Relaxed structures: Ca2AgIn

In Ca2AgIn, every Ag atom was replaced by Cu, Pd or Cd. Each began in the structure of Ca2AgIn, and the atoms and the lattice relaxed within its symmetry.

Ca2AgIn (P4/mmm), relaxed in PBEsol (our DFT code):
{"group": "P4/mmm", "cell": {"a": 3.608, "c": 7.921}, "sites": [["Ag", "1c", 0.5, 0.5, 0], ["Ca", "2g", 0, 0, 0.2349], ["In", "1d", 0.5, 0.5, 0.5]]}

Ca2AgIn (P4/mmm), relaxed in r2SCAN-L (VASP):
{"group": "P4/mmm", "cell": {"a": 3.646, "c": 8.071}, "sites": [["Ag", "1c", 0.5, 0.5, 0], ["Ca", "2g", 0, 0, 0.237], ["In", "1d", 0.5, 0.5, 0.5]]}

Ca2CuIn (P4/mmm), unstable to distortion according to a learned potential, relaxed in PBEsol (our DFT code):
{"group": "P4/mmm", "cell": {"a": 3.521, "c": 7.845}, "sites": [["Ca", "2g", 0, 0, 0.224], ["Cu", "1c", 0.5, 0.5, 0], ["In", "1d", 0.5, 0.5, 0.5]]}

Ca2CuIn (P4/mmm), unstable to distortion according to a learned potential, relaxed in r2SCAN-L (VASP):
{"group": "P4/mmm", "cell": {"a": 3.568, "c": 7.901}, "sites": [["Ca", "2g", 0, 0, 0.2253], ["Cu", "1c", 0.5, 0.5, 0], ["In", "1d", 0.5, 0.5, 0.5]]}

Ca2PdIn (P4/mmm), relaxed in r2SCAN-L (VASP):
{"group": "P4/mmm", "cell": {"a": 3.609, "c": 7.666}, "sites": [["Ca", "2g", 0, 0, 0.2238], ["In", "1d", 0.5, 0.5, 0.5], ["Pd", "1c", 0.5, 0.5, 0]]}

Ca2CdIn (P4/mmm), relaxed in PBEsol (our DFT code):
{"group": "P4/mmm", "cell": {"a": 3.675, "c": 8.0}, "sites": [["Ca", "2g", 0, 0, 0.2453], ["Cd", "1c", 0.5, 0.5, 0], ["In", "1d", 0.5, 0.5, 0.5]]}

Ca2CdIn (P4/mmm), relaxed in r2SCAN-L (VASP):
{"group": "P4/mmm", "cell": {"a": 3.724, "c": 8.075}, "sites": [["Ca", "2g", 0, 0, 0.2462], ["Cd", "1c", 0.5, 0.5, 0], ["In", "1d", 0.5, 0.5, 0.5]]}

Ca2CuIn (P4/mmm), held on the lattice of Ca2AgIn, relaxed in r2SCAN (our DFT code):
{"group": "P4/mmm", "cell": {"a": 3.634, "c": 8.091}, "sites": [["Ca", "2g", 0, 0, 0.2253], ["Cu", "1c", 0.5, 0.5, 0], ["In", "1d", 0.5, 0.5, 0.5]]}

Ca2CuIn (P4/mmm), held on the lattice of Ca2AgIn, relaxed in PBEsol (our DFT code):
{"group": "P4/mmm", "cell": {"a": 3.599, "c": 7.959}, "sites": [["Ca", "2g", 0, 0, 0.2243], ["Cu", "1c", 0.5, 0.5, 0], ["In", "1d", 0.5, 0.5, 0.5]]}

Ca2CuIn (P4/mmm), held on the lattice of Ca2AgIn, relaxed in r2SCAN-L (VASP):
{"group": "P4/mmm", "cell": {"a": 3.645, "c": 8.075}, "sites": [["Ca", "2g", 0, 0, 0.2253], ["Cu", "1c", 0.5, 0.5, 0], ["In", "1d", 0.5, 0.5, 0.5]]}
